Relaxed structures: PtGa2

Shear strain was applied to PtGa2 between [110] and [001]. The strain is the decrease of the right angle between them, in hundredths of a radian. Only the atoms relaxed in the strained cells.

PtGa2 (Fm-3m), +1.12% shear strain between [110] and [001], relaxed in PBEsol (our DFT code):
{"group": "C2/m", "cell": {"a": 7.213, "b": 4.186, "c": 4.186, "beta": 124.84}, "sites": [["Ga", "4i", 0.25, 0, 0.7469], ["Pt", "2a", 0, 0, 0]]}

PtGa2 (Fm-3m), +1.12% shear strain between [110] and [001], relaxed in PBE (GPAW):
{"group": "C2/m", "cell": {"a": 7.323, "b": 4.25, "c": 4.25, "beta": 124.84}, "sites": [["Ga", "4i", 0.25, 0, 0.7472], ["Pt", "2a", 0, 0, 0]]}

PtGa2 (Fm-3m), +1.12% shear strain between [110] and [001], relaxed in r2SCAN (our DFT code):
{"group": "C2/m", "cell": {"a": 7.23, "b": 4.196, "c": 4.196, "beta": 124.84}, "sites": [["Ga", "4i", 0.25, 0, 0.747], ["Pt", "2a", 0, 0, 0]]}

PtGa2 (Fm-3m), +2.25% shear strain between [110] and [001], relaxed in PBEsol (our DFT code):
{"group": "C2/m", "cell": {"a": 7.174, "b": 4.186, "c": 4.187, "beta": 124.4}, "sites": [["Ga", "4i", 0.2499, 0, 0.7439], ["Pt", "2a", 0, 0, 0]]}

PtGa2 (Fm-3m), +2.25% shear strain between [110] and [001], relaxed in PBE (GPAW):
{"group": "C2/m", "cell": {"a": 7.284, "b": 4.25, "c": 4.25, "beta": 124.4}, "sites": [["Ga", "4i", 0.25, 0.5, 0.2556], ["Pt", "2a", 0, 0, 0]]}

PtGa2 (Fm-3m), +2.25% shear strain between [110] and [001], relaxed in r2SCAN (our DFT code):
{"group": "C2/m", "cell": {"a": 7.191, "b": 4.196, "c": 4.197, "beta": 124.4}, "sites": [["Ga", "4i", 0.25, 0, 0.7438], ["Pt", "2a", 0, 0, 0]]}

PtGa2 (Fm-3m), +3.38% shear strain between [110] and [001], relaxed in PBEsol (our DFT code):
{"group": "C2/m", "cell": {"a": 7.136, "b": 4.186, "c": 4.187, "beta": 123.97}, "sites": [["Ga", "4i", 0.25, 0, 0.741], ["Pt", "2a", 0, 0, 0]]}

PtGa2 (Fm-3m), +3.38% shear strain between [110] and [001], relaxed in PBE (GPAW):
{"group": "C2/m", "cell": {"a": 7.244, "b": 4.25, "c": 4.251, "beta": 123.97}, "sites": [["Ga", "4i", 0.2499, 0.5, 0.2582], ["Pt", "2a", 0, 0, 0]]}

PtGa2 (Fm-3m), +3.38% shear strain between [110] and [001], relaxed in r2SCAN (our DFT code):
{"group": "C2/m", "cell": {"a": 7.153, "b": 4.196, "c": 4.197, "beta": 123.97}, "sites": [["Ga", "4i", 0.25, 0, 0.7407], ["Pt", "2a", 0, 0, 0]]}
